Computed properties of Rb6Se3S2O (P3)

This crystal was derived from Na6S5O (P3; itself made from NaS by substitution) by replacing Na by Rb, then replacing 60% of the S by Se in an ordered pattern.

Method
Quantum ESPRESSO relaxed the cell in PBEsol, with GBRV 1.5 ultrasoft PBEsol pseudopotentials, cutoffs of 40 Ry for the orbitals and 320 Ry for the density, and Gaussian smearing of 0.02 eV. That geometry also served for the hybrid HSE06@PBE (GPAW).

Computing times, on virtual CPUs of a shared server
Method | k-points | One run
PBEsol (Quantum ESPRESSO) | 4×4×5 | 2.4 min on 6 CPUs
HSE06@PBE (GPAW) | 2×2×3 | not given
One run is the wall time to compute the 12-atom cell from scratch, at fixed geometry with those k-points, plus any analysis of its bands, orbitals and charges, which differs between methods.

The HSE06@PBE k-mesh misses a band edge, which was reached by a step of 0.35 eV along the PBEsol bands. The formation energy's elemental references include the S8 molecule.

Structure
The crystal is trigonal (P3). Its primitive cell in extended XYZ format, in Å:
12
Lattice="4.4436 0 7.6965 -8.8871 0 0 0 -6.2891 0" pbc="T T T"
O -4.444 -6.16 2.565
Rb -7.183 -6.195 2.369
Rb -3.244 -6.195 5.037
Rb -2.903 -6.195 0.291
Rb 2.68 -2.901 5.184
Rb -1.294 -2.901 2.783
Rb -1.386 -2.901 7.426
S 0 -1.859 0
S 0 -0.987 5.131
Se 0 -4.14 0
Se -4.444 -1.717 2.565
Se 0 -5.017 5.131

Properties
Property | PBEsol | HSE06@PBE
Band gap (eV) | 1.05 | 2.36
Formation energy (eV/atom) | −0.944 | n/a
Volume per atom (Å³) | 35.85 | n/a

In PBEsol the gap is nearly direct; the valence edge is mainly Se p and O p. The machine-learned potential MACE-MPA-0 disagrees on the volume per atom, giving 38.98 Å³. mBJ in the program VASP has no result, as it failed a test of convergence.

Stability
At 0 K, the machine-learned potential MACE-MPA-0 finds no imaginary vibration in a supercell of 24 atoms. Its PBEsol energy of mixing from Rb6S5O and Rb6Se5O in the P3 structure is +10 meV/atom.